Monoclinic VW2S4 from first principles

This crystal was built from VMo2S4 (C2/m) by replacing Mo by W.

Method
The DFT code relaxed the cell in r2SCAN, with the DFT code's soft PAW datasets, plane waves to 500 eV, Gaussian smearing of 0.1 eV. A copy was also relaxed with the hybrid HSE06 and PBEsol.

Computing times, on virtual CPUs of a shared AMD EPYC server
Method | k-points | One run
r2SCAN | 12×7×12 | 2.9 min on 2 CPUs
PBEsol | 12×7×12 | 2.1 min on 2 CPUs
r2SCAN (second run) | 12×7×12 | 90 s on 2 CPUs
HSE06 | 10×6×10 | 2.1 min on 12 CPUs
PBEsol+DMFT (w2dynamics) | 10×6×10 | not given
One run is the wall time to compute the 7-atom cell from scratch, at fixed geometry with those k-points, plus any analysis of its bands, orbitals and charges, which differs between methods. DMFT's k-points and times are for primitive cells, which can have fewer atoms, and one run covers its bands and all the iterations of its loop.

r2SCAN tends to overstate a metal's moments. The formation energy's elemental references include the S8 molecule. HSE06 tends to make a metal's bands too wide and its moments too large, so a GGA is often nearer to measurement. The density of states is a broadened average over interpolated bands, and can be 20% or more from the value at the Fermi level itself. The spins were started parallel, and another order may lie lower.

Structure
The crystal is monoclinic (C2/m). Its primitive cell in JSON:
{"lattice_angstrom": [[0.0, 3.2528, 0.0], [-2.4358, 0.0, 5.398], [6.5514, -1.6264, 0.1181]], "species": ["S", "S", "S", "S", "V", "W", "W"], "fractional": [[0.1082, 0.4498, 0.2164], [0.8918, 0.5502, 0.7836], [0.3589, 0.0196, 0.7178], [0.6411, 0.9804, 0.2822], [0.0, 0.0, 0.0], [0.2575, 0.3174, 0.515], [0.7425, 0.6826, 0.485]]}

Properties
Property | r2SCAN | HSE06 | PBEsol
Formation energy (eV/atom) | −0.829 | −0.874 | −0.752
Spin moment per atom (μB) | 0.43 | 0.43 | 0.04
Volume per atom (Å³) | 16.57 | 16.58 | 15.11
Bulk modulus (GPa) | n/a | n/a | 123
Density of states within 0.4 eV of E_F (states/eV per atom) | 0.32 | 0.17 | 0.63
Shear modulus (GPa) | n/a | n/a | 86

It has no band gap in r2SCAN, and the states at the Fermi level are mainly W d and V d. It has none in HSE06 either. Dynamical mean-field theory (PBEsol+DMFT in w2dynamics; U = 4.9 eV and J = 0.64 eV on V d; a static U of 3 eV on S p) describes the paramagnet at 600 K. Such results depend on U and J, and some true Mott insulators stay metals. The paramagnet is a bad metal, in which d electrons of V scatter too strongly to form quasiparticles, so it has no mass enhancement. It has unscreened d moments of up to 2.8 μB.

Stability
At 0 K, r2SCAN finds no imaginary vibration at the zone centre.